Na3V2SbO6 (C2/m)

The starting structure is that of Na3SbNi2O6 (C2/m), with Ni replaced by V.

Method
VASP relaxed the atoms and the lattice in PBE+U, with PBE PAW potentials (O, Na_pv, V_pv, Sb), a 520 eV cutoff, Gaussian smearing of 0.05 eV, U = 3.25 eV on V d and 5×5×4 k-points along the computed cell's own vectors. r2SCAN was run once at that geometry, with no U, from the same starting spins. The spins are collinear and spin–orbit coupling is left out, so no moment has an orbital part. An atom's moment is the part within a sphere round it, so the atoms' moments needn't add up to the cell's. In a test, such moments on V to Ni lay typically 0.2 to 0.4 μB from measured ordered moments. In a test, a search of spin orders like the one below ended with antiparallel spins for three in four known antiferromagnets, and with parallel ones for seven in eight ferromagnets.

Computing times, on virtual CPUs of a shared Intel Xeon server
Method | k-points | Work | Runs | Total CPU time
PBE+U (VASP) | 5×5×4 | 1 cell of 12 atoms, relaxed | 7 | 85 min
r2SCAN (VASP) | 5×5×4 | 1 cell of 12 atoms, fixed geometry | 1 | 14 min
A total includes any relaxation, mostly from another method's geometry, and further runs for band edges, spin states, other properties or references, whose cells and meshes can differ.

The PBE+U formation energy is against the pure elements, each relaxed by the same method but with no U on V. It includes the fitted corrections of Wang et al. (2021) that the Materials Project uses: −0.687 eV for each O and −1.700 eV for each V. In a test on known compounds, such values lay typically 0.05 eV per atom from measured enthalpies, and over 0.18 in one case of ten. It doesn't show whether the crystal is stable against other compounds.

Structure
The crystal is monoclinic (C2/m). Its 12-atom cell in fractional coordinates:
a, b, c = 5.51, 5.51, 5.739 Å; α, β, γ = 99.25°, 99.25°, 119.98°
O 0.2557 0.2557 0.205
O 0.7443 0.7443 0.795
O 0.1176 0.4312 0.7936
O 0.4312 0.1176 0.7936
O 0.5688 0.8824 0.2064
O 0.8824 0.5688 0.2064
Na 0 0 0.5
Na 0.6715 0.3285 0.5
Na 0.3285 0.6715 0.5
V 0.8336 0.1664 0
V 0.1664 0.8336 0
Sb 0.5 0.5 0

Spin moments in μB, in the same order of atoms:
PBE+U: 0.00 0.00 0.00 0.00 0.00 0.00 0.00 0.00 0.00 2.62 −2.62 0.00
r2SCAN: 0.00 0.00 0.00 0.00 0.00 0.00 0.00 0.00 0.00 2.51 −2.51 0.00

Results
Net spin moment of the 12-atom cell: PBE+U gives 0.00 μB, r2SCAN gives 0.00 μB
Formation energy: PBE+U gives −2.095 eV/atom
Volume: PBE+U gives 11.91 Å³ per atom

In PBE+U the state given has antiparallel spins that cancel, and a gap at the computed k-points. Its spins started with sizes of 3 μB on V. The crystal was first relaxed from a start with parallel spins, and two other patterns of signs were then tried at that geometry. The lower lay 92 meV per atom of V below the first state, so it was relaxed in its turn and is the one given. The first had parallel spins, with a net moment of 6.00 μB for this cell. An order that wasn't tried may lie lower. The relaxation kept the symmetry of the atoms and their starting spins. Any distortions of under 0.02 Å were then averaged out.